Relaxed structures: FeCo4

The amount of Ru in FeCo4 was varied, by putting it in place of one Fe atom in cells of 30 and 20 atoms. In each cell the atoms and the lattice relaxed.

FeCo4 (P-3m1), spin-polarized, relaxed in r2SCAN:
{"group": "P-3m1", "cell": {"a": 2.481, "c": 20.586}, "sites": [["Co", "2d", "1/3", "2/3", 0.0477], ["Co", "2d", "1/3", "2/3", 0.256], ["Co", "2d", "1/3", "2/3", 0.4525], ["Co", "2d", "1/3", "2/3", 0.6485], ["Fe", "2d", "1/3", "2/3", 0.8482]]}

FeCo4 (P-3m1), spin-polarized, relaxed in r2SCAN+rVV10:
{"group": "P-3m1", "cell": {"a": 2.473, "c": 20.505}, "sites": [["Co", "2d", "1/3", "2/3", 0.0478], ["Co", "2d", "1/3", "2/3", 0.256], ["Co", "2d", "1/3", "2/3", 0.4524], ["Co", "2d", "1/3", "2/3", 0.6484], ["Fe", "2d", "1/3", "2/3", 0.8482]]}

FeCo4 (P-3m1), spin-polarized, relaxed in HSE06:
{"group": "P-3m1", "cell": {"a": 2.537, "c": 21.151}, "sites": [["Co", "2d", "1/3", "2/3", 0.0474], ["Co", "2d", "1/3", "2/3", 0.2543], ["Co", "2d", "1/3", "2/3", 0.453], ["Co", "2d", "1/3", "2/3", 0.6487], ["Fe", "2d", "1/3", "2/3", 0.8508]]}

Ru substituting for Fe in FeCo4 (P-3m1), 16.7% Ru, spin-polarized, relaxed in r2SCAN:
{"group": "P31m", "cell": {"a": 4.307, "c": 20.625}, "sites": [["Co", "1a", 0, 0, 0.3519], ["Co", "1a", 0, 0, 0.5479], ["Co", "1a", 0, 0, 0.7435], ["Co", "1a", 0, 0, 0.9518], ["Co", "2b", "1/3", "2/3", 0.353], ["Co", "2b", "1/3", "2/3", 0.5478], ["Co", "2b", "1/3", "2/3", 0.7434], ["Co", "2b", "1/3", "2/3", 0.9509], ["Co", "3c", 0, 0.6649, 0.0463], ["Co", "3c", 0, 0.665, 0.2578], ["Co", "3c", 0, 0.6667, 0.6484], ["Co", "3c", 0, 0.667, 0.4531], ["Fe", "2b", "1/3", "2/3", 0.1519], ["Fe", "3c", 0, 0.6667, 0.8473], ["Ru", "1a", 0, 0, 0.1521]]}

Ru substituting for Fe in FeCo4 (P-3m1), 16.7% Ru, spin-polarized, relaxed in PBEsol:
{"group": "P31m", "cell": {"a": 4.269, "c": 20.008}, "sites": [["Co", "1a", 0, 0, 0.3512], ["Co", "1a", 0, 0, 0.549], ["Co", "1a", 0, 0, 0.7469], ["Co", "1a", 0, 0, 0.9519], ["Co", "2b", "1/3", "2/3", 0.351], ["Co", "2b", "1/3", "2/3", 0.549], ["Co", "2b", "1/3", "2/3", 0.7469], ["Co", "2b", "1/3", "2/3", 0.9519], ["Co", "3c", 0, 0.6628, 0.0505], ["Co", "3c", 0, 0.663, 0.252], ["Co", "3c", 0, 0.6666, 0.6481], ["Co", "3c", 0, 0.6667, 0.4498], ["Fe", "2b", "1/3", "2/3", 0.1514], ["Fe", "3c", 0, 0.6668, 0.8494], ["Ru", "1a", 0, 0, 0.1511]]}

Ru substituting for Fe in FeCo4 (P-3m1), 16.7% Ru, spin-polarized, relaxed in r2SCAN+rVV10:
{"group": "P31m", "cell": {"a": 4.293, "c": 20.544}, "sites": [["Co", "1a", 0, 0, 0.352], ["Co", "1a", 0, 0, 0.548], ["Co", "1a", 0, 0, 0.7435], ["Co", "1a", 0, 0, 0.9519], ["Co", "2b", "1/3", "2/3", 0.3531], ["Co", "2b", "1/3", "2/3", 0.5479], ["Co", "2b", "1/3", "2/3", 0.7435], ["Co", "2b", "1/3", "2/3", 0.9508], ["Co", "3c", 0, 0.6648, 0.0464], ["Co", "3c", 0, 0.6648, 0.2577], ["Co", "3c", 0, 0.6667, 0.6483], ["Co", "3c", 0, 0.6671, 0.453], ["Fe", "2b", "1/3", "2/3", 0.152], ["Fe", "3c", 0, 0.6671, 0.8473], ["Ru", "1a", 0, 0, 0.1521]]}

Ru substituting for Fe in FeCo4 (P-3m1), 25% Ru, spin-polarized, relaxed in r2SCAN:
20
Lattice="2.5011 0 0 -1.2505 2.166 0 0 0 41.0074" pbc="T T T"
Co 0 1.444 0.978
Fe 1.251 0.722 3.112
Co 0 1.444 5.249
Co 1.251 0.722 7.202
Co 0 1.444 9.27
Co 1.251 0.722 11.22
Co 0 1.444 13.269
Co 1.251 0.722 15.219
Ru 0 1.444 17.373
Co 1.251 0.722 19.544
Co 0 1.444 21.497
Fe 1.251 0.722 23.632
Co 0 1.444 25.767
Co 1.251 0.722 27.719
Co 0 1.444 29.791
Co 1.251 0.722 31.736
Co 0 1.444 33.807
Co 1.251 0.722 35.76
Fe 0 1.444 37.897
Co 1.251 0.722 40.031

Ru substituting for Fe in FeCo4 (P-3m1), 25% Ru, spin-polarized, relaxed in PBEsol (doubtful: the cells may be in different spin or electronic states, so their differences needn't come from the stated change):
20
Lattice="2.4766 0 0 -1.2383 2.1448 0 0 0 39.8761" pbc="T T T"
Co 0 1.43 0.956
Fe 1.238 0.715 3.019
Co 0 1.43 5.067
Co 1.238 0.715 7.037
Co 0 1.43 9.012
Co 1.238 0.715 10.988
Co 0 1.43 12.959
Co 1.238 0.715 14.924
Ru 0 1.43 17.016
Co 1.238 0.715 19.1
Co 0 1.43 21.06
Fe 1.238 0.715 22.975
Co 0 1.43 24.896
Co 1.238 0.715 26.87
Co 0 1.43 28.839
Co 1.238 0.715 30.816
Co 0 1.43 32.79
Co 1.238 0.715 34.759
Fe 0 1.43 36.808
Co 1.238 0.715 38.871

Ru substituting for Fe in FeCo4 (P-3m1), 25% Ru, spin-polarized, relaxed in r2SCAN+rVV10:
20
Lattice="2.4931 0 0 -1.2466 2.1591 0 0 0 40.8519" pbc="T T T"
Co 0 1.439 0.974
Fe 1.247 0.72 3.1
Co 0 1.439 5.228
Co 1.247 0.72 7.177
Co 0 1.439 9.233
Co 1.247 0.72 11.18
Co 0 1.439 13.217
Co 1.247 0.72 15.164
Ru 0 1.439 17.308
Co 1.247 0.72 19.468
Co 0 1.439 21.417
Fe 1.247 0.72 23.542
Co 0 1.439 25.667
Co 1.247 0.72 27.616
Co 0 1.439 29.676
Co 1.247 0.72 31.618
Co 0 1.439 33.677
Co 1.247 0.72 35.626
Fe 0 1.439 37.752
Co 1.247 0.72 39.877
